Relaxed structures: Sb2Te3

In Sb2Te3, a fraction x of the Sb atoms was replaced by Bi. Every composition used one cell of 10 atoms with 4 of these sites, and the atoms and the lattice relaxed.

Sb2Te3 (C2/m), relaxed in rVV10 (our DFT code):
{"group": "C2/m", "cell": {"a": 7.609, "b": 4.392, "c": 10.534, "beta": 103.93}, "sites": [["Sb", "4i", 0.1008, 0.5, 0.8029], ["Te", "2a", 0, 0, 0], ["Te", "4i", 0.212, 0, 0.6349]]}

Sb2Te3 (C2/m), relaxed in LDA (VASP):
{"group": "C2/m", "cell": {"a": 7.379, "b": 4.255, "c": 10.154, "beta": 104.05}, "sites": [["Sb", "4i", 0.1006, 0.5, 0.8026], ["Te", "2a", 0, 0, 0], ["Te", "4i", 0.2102, 0, 0.6295]]}

Sb2Te3 (C2/m), relaxed in r2SCAN+D4 (VASP):
{"group": "C2/m", "cell": {"a": 7.429, "b": 4.283, "c": 10.692, "beta": 103.46}, "sites": [["Sb", "4i", 0.1027, 0.5, 0.81], ["Te", "2a", 0, 0, 0], ["Te", "4i", 0.2153, 0, 0.6467]]}

BiSb3Te6 (Pm), relaxed in r2SCAN+D3(BJ) (our DFT code):
{"group": "Pm", "cell": {"a": 7.47, "b": 4.305, "c": 10.67, "beta": 103.53}, "sites": [["Bi", "1b", 0.8948, 0.5, 0.1881], ["Sb", "1a", 0.4023, 0, 0.196], ["Sb", "1a", 0.606, 0, 0.8138], ["Sb", "1b", 0.0995, 0.5, 0.8012], ["Te", "1a", 0.0006, 0, 0.9949], ["Te", "1a", 0.2154, 0, 0.6433], ["Te", "1a", 0.7784, 0, 0.3588], ["Te", "1b", 0.2928, 0.5, 0.3569], ["Te", "1b", 0.496, 0.5, 0.9989], ["Te", "1b", 0.7141, 0.5, 0.6481]]}

BiSb3Te6 (Pm), relaxed in LDA (VASP):
{"group": "Pm", "cell": {"a": 7.427, "b": 4.282, "c": 10.189, "beta": 104.08}, "sites": [["Bi", "1b", 0.8977, 0.5, 0.1962], ["Sb", "1a", 0.4016, 0, 0.1998], ["Sb", "1a", 0.6019, 0, 0.8056], ["Sb", "1b", 0.0992, 0.5, 0.7971], ["Te", "1a", 0.0023, 0, 0.9949], ["Te", "1a", 0.2116, 0, 0.628], ["Te", "1a", 0.7837, 0, 0.3747], ["Te", "1b", 0.2971, 0.5, 0.3718], ["Te", "1b", 0.4951, 0.5, 0.9987], ["Te", "1b", 0.7098, 0.5, 0.6333]]}

BiSb3Te6 (Pm), relaxed in r2SCAN+D4 (VASP):
{"group": "Pm", "cell": {"a": 7.482, "b": 4.312, "c": 10.731, "beta": 103.47}, "sites": [["Bi", "1b", 0.8946, 0.5, 0.1874], ["Sb", "1a", 0.4017, 0, 0.1944], ["Sb", "1a", 0.6059, 0, 0.8143], ["Sb", "1b", 0.0999, 0.5, 0.8028], ["Te", "1a", 0.0006, 0, 0.9951], ["Te", "1a", 0.2161, 0, 0.6453], ["Te", "1a", 0.7778, 0, 0.3571], ["Te", "1b", 0.2925, 0.5, 0.3549], ["Te", "1b", 0.4962, 0.5, 0.9988], ["Te", "1b", 0.7147, 0.5, 0.6497]]}

BiSbTe3 (P2/m), relaxed in rVV10 (our DFT code):
{"group": "P2/m", "cell": {"a": 7.698, "b": 4.439, "c": 10.618, "beta": 104.0}, "sites": [["Bi", "2n", 0.1016, 0.5, 0.8004], ["Sb", "2m", 0.4005, 0, 0.197], ["Te", "1a", 0, 0, 0], ["Te", "1e", 0.5, 0.5, 0], ["Te", "2m", 0.2188, 0, 0.6309], ["Te", "2n", 0.2949, 0.5, 0.3628]]}

BiSbTe3 (P2/m), relaxed in LDA (VASP):
{"group": "P2/m", "cell": {"a": 7.48, "b": 4.307, "c": 10.224, "beta": 104.16}, "sites": [["Bi", "2n", 0.1012, 0.5, 0.7985], ["Sb", "2m", 0.4003, 0, 0.1966], ["Te", "1a", 0, 0, 0], ["Te", "1e", 0.5, 0.5, 0], ["Te", "2m", 0.2182, 0, 0.6242], ["Te", "2n", 0.2975, 0.5, 0.3678]]}

BiSbTe3 (P2/m), relaxed in r2SCAN+D4 (VASP):
{"group": "P2/m", "cell": {"a": 7.534, "b": 4.339, "c": 10.773, "beta": 103.56}, "sites": [["Bi", "2n", 0.1033, 0.5, 0.8064], ["Sb", "2m", 0.3987, 0, 0.19], ["Te", "1a", 0, 0, 0], ["Te", "1e", 0.5, 0.5, 0], ["Te", "2m", 0.2239, 0, 0.6425], ["Te", "2n", 0.2932, 0.5, 0.3514]]}

Bi3SbTe6 (Pm), relaxed in rVV10 (our DFT code):
{"group": "Pm", "cell": {"a": 7.736, "b": 4.465, "c": 10.648, "beta": 103.99}, "sites": [["Bi", "1a", 0.4008, 0, 0.2029], ["Bi", "1a", 0.6024, 0, 0.8036], ["Bi", "1b", 0.8976, 0.5, 0.1943], ["Sb", "1b", 0.0966, 0.5, 0.7972], ["Te", "1a", 0.002, 0, 0.9961], ["Te", "1a", 0.2062, 0, 0.6356], ["Te", "1a", 0.7901, 0, 0.3664], ["Te", "1b", 0.2884, 0.5, 0.3708], ["Te", "1b", 0.4976, 0.5, 0.9993], ["Te", "1b", 0.7184, 0.5, 0.6337]]}

Bi3SbTe6 (Pm), relaxed in LDA (VASP):
{"group": "Pm", "cell": {"a": 7.515, "b": 4.335, "c": 10.269, "beta": 104.12}, "sites": [["Bi", "1a", 0.4003, 0, 0.2031], ["Bi", "1a", 0.6014, 0, 0.8014], ["Bi", "1b", 0.8987, 0.5, 0.1956], ["Sb", "1b", 0.0979, 0.5, 0.7984], ["Te", "1a", 0.0027, 0, 0.9952], ["Te", "1a", 0.2037, 0, 0.6307], ["Te", "1a", 0.792, 0, 0.3719], ["Te", "1b", 0.2901, 0.5, 0.3771], ["Te", "1b", 0.4959, 0.5, 0.9988], ["Te", "1b", 0.7175, 0.5, 0.6279]]}

Bi3SbTe6 (Pm), relaxed in r2SCAN+D4 (VASP):
{"group": "Pm", "cell": {"a": 7.576, "b": 4.369, "c": 10.81, "beta": 103.52}, "sites": [["Bi", "1a", 0.3994, 0, 0.1969], ["Bi", "1a", 0.6046, 0, 0.8097], ["Bi", "1b", 0.8956, 0.5, 0.188], ["Sb", "1b", 0.0983, 0.5, 0.8039], ["Te", "1a", 0.0017, 0, 0.9958], ["Te", "1a", 0.2082, 0, 0.6473], ["Te", "1a", 0.7869, 0, 0.3553], ["Te", "1b", 0.2846, 0.5, 0.3591], ["Te", "1b", 0.4974, 0.5, 0.9989], ["Te", "1b", 0.7233, 0.5, 0.6452]]}

Bi2Te3 (C2/m), relaxed in r2SCAN+D3(BJ) (our DFT code):
{"group": "C2/m", "cell": {"a": 7.61, "b": 4.391, "c": 10.778, "beta": 103.62}, "sites": [["Bi", "4i", 0.1017, 0.5, 0.8053], ["Te", "2a", 0, 0, 0], ["Te", "4i", 0.2143, 0, 0.642]]}

Bi2Te3 (C2/m), relaxed in rVV10 (our DFT code):
{"group": "C2/m", "cell": {"a": 7.777, "b": 4.49, "c": 10.676, "beta": 104.03}, "sites": [["Bi", "4i", 0.1002, 0.5, 0.8004], ["Te", "2a", 0, 0, 0], ["Te", "4i", 0.2114, 0, 0.6324]]}

Bi2Te3 (C2/m), relaxed in LDA (VASP):
{"group": "C2/m", "cell": {"a": 7.56, "b": 4.362, "c": 10.302, "beta": 104.15}, "sites": [["Bi", "4i", 0.1, 0.5, 0.7995], ["Te", "2a", 0, 0, 0], ["Te", "4i", 0.2095, 0, 0.6266]]}

Bi2Te3 (C2/m), relaxed in r2SCAN+D4 (VASP):
{"group": "C2/m", "cell": {"a": 7.622, "b": 4.398, "c": 10.847, "beta": 103.55}, "sites": [["Bi", "4i", 0.1021, 0.5, 0.8065], ["Te", "2a", 0, 0, 0], ["Te", "4i", 0.2149, 0, 0.644]]}
